Relaxed structures: RuAl2

In RuAl2, every Al atom was replaced by Ti, Ga or Pt. Each began in the structure of RuAl2, and the atoms and the lattice relaxed within its symmetry.

RuAl2 (I4/mmm), relaxed in GAM (VASP):
{"group": "I4/mmm", "cell": {"a": 3.116, "c": 8.481}, "sites": [["Al", "4e", 0, 0, 0.3384], ["Ru", "2a", 0, 0, 0]]}

RuTi2 (I4/mmm), relaxed in GAM (VASP):
{"group": "I4/mmm", "cell": {"a": 3.091, "c": 9.621}, "sites": [["Ru", "2a", 0, 0, 0], ["Ti", "4e", 0, 0, 0.3427]]}

RuGa2 (I4/mmm), relaxed in PBEsol (VASP):
{"group": "I4/mmm", "cell": {"a": 3.174, "c": 8.253}, "sites": [["Ga", "4e", 0, 0, 0.3367], ["Ru", "2a", 0, 0, 0]]}

RuGa2 (I4/mmm), relaxed in GAM (VASP):
{"group": "I4/mmm", "cell": {"a": 3.174, "c": 8.472}, "sites": [["Ga", "4e", 0, 0, 0.3363], ["Ru", "2a", 0, 0, 0]]}

RuPt2 (I4/mmm), unstable to distortion according to a learned potential, relaxed in r2SCAN (VASP):
{"group": "I4/mmm", "cell": {"a": 3.34, "c": 8.074}, "sites": [["Pt", "4e", 0, 0, 0.3357], ["Ru", "2a", 0, 0, 0]]}

RuPt2 (I4/mmm), unstable to distortion according to a learned potential, relaxed in PBEsol (VASP):
{"group": "I4/mmm", "cell": {"a": 3.311, "c": 8.043}, "sites": [["Pt", "4e", 0, 0, 0.3354], ["Ru", "2a", 0, 0, 0]]}

RuPt2 (I4/mmm), unstable to distortion according to a learned potential, relaxed in GAM (VASP):
{"group": "I4/mmm", "cell": {"a": 3.318, "c": 8.337}, "sites": [["Pt", "4e", 0, 0, 0.3363], ["Ru", "2a", 0, 0, 0]]}

RuGa2 (I4/mmm), held on the lattice of RuAl2, relaxed in r2SCAN (VASP):
{"group": "I4/mmm", "cell": {"a": 3.122, "c": 8.436}, "sites": [["Ga", "4e", 0, 0, 0.3378], ["Ru", "2a", 0, 0, 0]]}

RuGa2 (I4/mmm), held on the lattice of RuAl2, relaxed in PBEsol (VASP):
{"group": "I4/mmm", "cell": {"a": 3.122, "c": 8.423}, "sites": [["Ga", "4e", 0, 0, 0.338], ["Ru", "2a", 0, 0, 0]]}

RuGa2 (I4/mmm), held on the lattice of RuAl2, relaxed in GAM (VASP):
{"group": "I4/mmm", "cell": {"a": 3.117, "c": 8.478}, "sites": [["Ga", "4e", 0, 0, 0.3363], ["Ru", "2a", 0, 0, 0]]}
